Relaxed structures: Be2Si2As3P

One point defect at a time was put into Be2Si2As3P: Si vacancy (next to 3 As and 1 P); Be-on-As antisite (site 1 of 3); As vacancy (site 2 of 3). The perfect cell has 32 atoms. Its lattice was held, and the atoms relaxed.

A neutral Si vacancy (next to 3 As and 1 P) in Be2Si2As3P (Pm), 32-atom cell, relaxed in PBEsol (VASP):
31
Lattice="-7.4533 0 0 -3.7267 -4.3027 -6.0418 0 -8.5967 6.0356" pbc="T T T"
As -9.532 -5.276 -5.302
As -5.375 -5.276 -5.302
Be -7.453 -8.611 -2.983
Be -3.727 -8.628 -2.985
Be -9.352 -5.378 -3.025
Be -5.555 -5.378 -3.025
Be -7.453 -2.187 -2.962
As -7.453 -6.433 -2.471
As -3.727 -6.476 -2.366
As -9.34 -3.254 -2.395
As -5.566 -3.254 -2.395
Si -7.453 -6.369 -0.128
Si -5.578 -3.196 -0.069
Si -1.875 -3.196 -0.069
Si -9.368 -9.739 -0.026
Si -5.539 -9.739 -0.026
Si -3.727 -6.421 -0.043
Si -3.727 -0.052 -0.019
P -3.727 -10.802 0.828
P -7.453 -4.276 0.844
P -7.453 -10.773 0.868
P -3.727 -4.302 0.862
As -5.643 -7.523 0.957
As -1.81 -7.523 0.957
Be -3.727 -10.733 2.994
Be -5.615 -7.534 3.244
Be -1.839 -7.534 3.244
As -7.453 -8.667 3.71
As -3.727 -8.589 3.686
As -5.585 -5.356 3.688
As -1.869 -5.356 3.688

A neutral Be-on-As antisite (site 1 of 3) in Be2Si2As3P (Pm), 32-atom cell, relaxed in PBEsol (VASP):
32
Lattice="-7.4533 0 0 -3.7267 -4.3027 -6.0418 0 -8.5967 6.0356" pbc="T T T"
As -9.325 -5.346 -5.076
As -5.582 -5.346 -5.076
Be -3.727 -8.593 -2.981
Be -3.727 -2.198 -2.922
Be -9.276 -5.348 -2.841
Be -5.631 -5.348 -2.841
As -3.727 -6.414 -2.462
As -7.453 -6.512 -2.402
As -9.273 -3.154 -2.384
As -5.634 -3.154 -2.384
Si -3.727 -6.415 -0.173
Si -9.344 -9.743 -0.096
Si -5.563 -9.743 -0.096
Si -7.453 -6.423 -0.107
Si -5.598 -3.23 -0.071
Si -1.856 -3.23 -0.071
P -7.453 -10.745 0.825
P -3.727 -4.322 0.833
P -3.727 -10.75 0.928
As -5.575 -7.537 0.878
As -1.878 -7.537 0.878
P -7.453 -4.31 0.854
Be -7.453 -10.663 2.974
Be -5.51 -7.577 3.067
Be -1.944 -7.577 3.067
Be -3.727 -4.386 3.067
As -5.648 -5.453 3.63
As -1.806 -5.453 3.63
As -3.727 -8.683 3.669
Be -7.453 -8.413 3.777
Si -7.453 -8.506 5.917
Si -3.727 -8.573 5.965

A neutral As vacancy (site 2 of 3) in Be2Si2As3P (Pm), 32-atom cell, relaxed in PBEsol (VASP):
31
Lattice="-7.4533 0 0 -3.7267 -4.3027 -6.0418 0 -8.5967 6.0356" pbc="T T T"
As -5.59 -5.313 -5.012
Be -7.441 -8.577 -2.969
Be -3.739 -8.577 -2.969
Be -9.317 -5.427 -2.921
Be -5.59 -5.301 -2.673
As -7.445 -6.413 -2.359
As -3.735 -6.413 -2.359
As -9.317 -3.296 -2.338
Si -5.59 -3.48 -0.481
Si -9.317 -9.711 -0.112
Si -5.59 -9.709 -0.108
Si -7.475 -6.393 -0.055
Si -3.705 -6.393 -0.055
Si -1.863 -3.268 0.015
P -7.456 -10.779 0.816
P -3.724 -10.779 0.816
P -7.405 -4.282 0.844
P -3.775 -4.282 0.844
As -5.59 -1.261 0.824
As -5.59 -7.516 0.921
As -1.863 -7.546 0.945
Be -7.726 -10.609 2.959
Be -3.454 -10.609 2.959
Be -5.59 -7.483 3.168
Be -1.863 -7.543 3.19
As -1.863 -5.373 3.62
As -5.59 -5.323 3.625
As -7.42 -8.593 3.669
As -3.76 -8.593 3.669
Si -7.428 -8.611 5.976
Si -3.752 -8.611 5.976
